Crystal record: ZrCuSn (P63/mmc)

This crystal was modelled from ZrCuSn (P63mc) by relaxing it anew from a structure of space group P63/mmc.

Method
The geometry is from r2SCAN (our DFT code, 500 eV cutoff) under symmetry constraints. Values from PBEsol (our DFT code) follow a separate relaxation.

Computing times, on virtual CPUs of a shared Intel Xeon server
Method | k-points | One run
r2SCAN (our DFT code) | 9×9×5 | 69 s on 1 CPU
PBEsol (our DFT code) | 9×9×5 | 44 s on 1 CPU
rSCAN (VASP) | 9×9×5 | not given
HSE06 (our DFT code) | 7×7×4 | 2 min on 2 CPUs
One run is the wall time to compute the 6-atom cell from scratch, at fixed geometry with those k-points, plus any analysis of its bands, orbitals and charges, which differs between methods.

A machine-learned potential finds that this structure, once disturbed, distorts and gains at least 15 meV per atom. The plasma energy is the unscreened one, from the bands' slopes on the Fermi surface, which was sampled on a fine grid of its own, and not on the k-mesh. It is not the plasmon's energy, which is shifted by transitions between bands. Among metals that have been measured, Drude fits to optical data mostly come within 10% of such values for simple and noble metals. They are up to about 40% lower for transition metals and their compounds, and lower still for strongly correlated ones. The mean over directions is a root mean square, and can be far from the value in any one direction: here the values in the basal plane and along c differ by a factor of up to 2.1. The product ρλ of resistivity and mean free path follows from the Fermi surface alone, which was sampled on a fine grid of its own, and not on the k-mesh. It assumes one mean free path λ for all electrons, and gives neither ρ nor λ by itself. The smaller it is, the less resistivity a thin film's or wire's surfaces add. As a guide to real films it is rough: among metals that have been measured, fits to resistivity against thickness match it for some, and are larger for most, at times tenfold. The mean over directions is a harmonic one, and can be far from the value in any one direction: here the values in the basal plane and along c differ by a factor of up to 3.7.

Structure
The crystal is hexagonal, P63/mmc (No. 194), with a = 4.455 Å, c = 6.496 Å. Its sites are Cu 2c (1/3, 2/3, 1/4); Zr 2a (0, 0, 0); Sn 2d (2/3, 1/3, 1/4).

Stability
At 0 K, PBEsol finds it unstable, with imaginary vibration at the zone centre (down to 67i cm⁻¹). In r2SCAN another structure, of space group P63mc, lies 15 meV/atom lower.

Properties
Property | r2SCAN | PBEsol
Formation energy (eV/atom) | −0.415 | −0.443
Volume per atom (Å³) | 18.61 | 18.15
Drude plasma energy (mean over directions), in eV | 3.32 | 3.24
Resistivity times mean free path, ρλ (mean over directions), in 10⁻¹⁶ Ω m² | 22.6 | 22.1

It has no band gap in r2SCAN, and the states at the Fermi level are mainly Zr d. It has none in HSE06 either.

Experiment
A sample of this composition has been made, with a cell that fits Pnma (quoted by Materials Cloud (n.d.)).